Crystal record: Sc5Ni4Ga (P4/mmm)

This crystal was built from Sc5Co4Ga (P4/mmm) by replacing Co by Ni.

The geometry is from r2SCAN (VASP, 450 eV cutoff) under symmetry constraints. Values from PBEsol (VASP), the machine-learned potential PET-OMat-S and vdW-DF2 (VASP) follow a separate relaxation.

Computing times, on virtual CPUs of a shared Intel Xeon server
Method | k-points | One run
r2SCAN (VASP) | 11×11×2 | not given
PBEsol (VASP) | 11×11×2 | not given
vdW-DF2 (VASP) | 11×11×2 | not given
PET-OMat-S | n/a | under 1 s on 1 CPU
PBEsol+DMFT (w2dynamics) | 12×12×2 | 14 min on 8 CPUs
One run is the wall time to compute the 10-atom cell from scratch, at fixed geometry with those k-points, plus any analysis of its bands, orbitals and charges, which differs between methods. DMFT's k-points and times are for primitive cells, which can have fewer atoms, and one run covers its bands and all the iterations of its loop.

In a related crystal, the density of states at E_F still moved on a denser k-mesh. The properties listed below are for a state with no moment on Ni. vdW-DF2 is the second nonlocal van der Waals functional, made for molecules. The density of states is a broadened average over interpolated bands, and can be 20% or more from the value at the Fermi level itself.

Tetragonal, P4/mmm (No. 123), with a = 3.175 Å, c = 16.109 Å
Sc 1a (0, 0, 0), 2g (0, 0, 0.1946), 2g (0, 0, 0.3880)
Ni 2h (1/2, 1/2, 0.0971), 2h (1/2, 1/2, 0.2932)
Ga 1d (1/2, 1/2, 1/2)

Property | r2SCAN | PBEsol | PET-OMat-S | vdW-DF2
Formation energy (eV/atom) | −0.526 | −0.532 | −0.525 | −0.581
Volume per atom (Å³) | 16.23 | 15.82 | 16.49 | 17.33
Bulk modulus (GPa) | n/a | n/a | 99 | n/a
Density of states at E_F (states/eV per atom) | 0.61 | 0.65 | n/a | 0.72

It has no band gap in r2SCAN, and the states at the Fermi level are mainly Ni d and Sc d. Dynamical mean-field theory (PBEsol+DMFT in w2dynamics; U = 8.5 eV and J = 0.93 eV on Ni d) describes the paramagnet at 600 K. Such results depend on U and J. The paramagnet is a Fermi liquid. It has a mass enhancement of 1.1 and no large unscreened d moment.

At 0 K, PET-OMat-S finds no imaginary vibration in a supercell of 40 atoms.